Monoclinic Bi2InSbS6 from first principles

Bi2InSbS6 was built from BiSbTe3 (Cm; itself made from Sb2Te3 by substitution) by replacing Te by S, then replacing 50% of the Sb by In in an ordered pattern.

Method
VASP relaxed the cell in r2SCAN+D3(BJ), with PBE PAW potentials (S, In_d, Sb, Bi_d), a 450 eV cutoff, Gaussian smearing of 0.02 eV. That geometry also served for G0W0@PBE (VASP).

Computing times, on virtual CPUs of a shared server
Method | k-points | One run
r2SCAN+D3(BJ) (VASP) | 7×7×3 | not given
r2SCAN+D3(BJ) (GPAW) | 7×7×3 | 6.7 min on 8 CPUs
mBJ (VASP) | 7×7×3 | not given
HSE06@PBE (GPAW) | 4×4×2 | 7 min on 4 CPUs
G0W0@PBE (VASP) | 3×3×1 | not given
One run is the wall time to compute the 10-atom cell from scratch, at fixed geometry with those k-points, plus any analysis of its bands, orbitals and charges, which differs between methods.

The G0W0@PBE k-mesh misses a band edge, which was reached by a step of 0.48 eV along the r2SCAN+D3(BJ) bands. Spin-orbit coupling is left out of the properties listed below, though the crystal holds Bi. The formation energy's elemental references include the S8 molecule. In r2SCAN+D3(BJ), the conduction edge lies off the points of symmetry and was only roughly located, which at times puts the electron mass 10% or more off.

Structure
The crystal is monoclinic (Cm). Its primitive cell in extended XYZ format, in Å:
10
Lattice="7.2381 -1.8984 0.0339 7.2381 1.8984 0.0339 -0.8601 0 9.001" pbc="T T T"
In 13.633 0 2.096
Sb 10.421 0 7.176
S 11.523 0 3.441
S 1.977 0 5.845
S 5.945 0 5.728
S 7.885 0 2.762
S 8.67 0 8.852
S 5.326 0 0.365
Bi -0.391 0 7.173
Bi 3.092 0 1.906

Properties
Property | Method and value
Band gap (eV) | r2SCAN+D3(BJ) gives 1.30, G0W0@PBE gives 1.57
Formation energy (eV/atom) | r2SCAN+D3(BJ) gives −0.466
Volume per atom (Å³) | r2SCAN+D3(BJ) gives 24.75
Harmonic-mean electron mass (m_e) | r2SCAN+D3(BJ) gives 0.294

In r2SCAN+D3(BJ) the gap is indirect; the valence edge is mainly S p. Local-orbital PBE+D3(BJ) in the program CP2K disagrees on the band gap, giving 0.76 eV. PBE+D3(BJ) in the program GPAW disagrees on the band gap, giving 0.82 eV.

Stability
At 0 K, the machine-learned potential PET-OMat-S+D3(BJ) finds no imaginary vibration in a supercell of 80 atoms.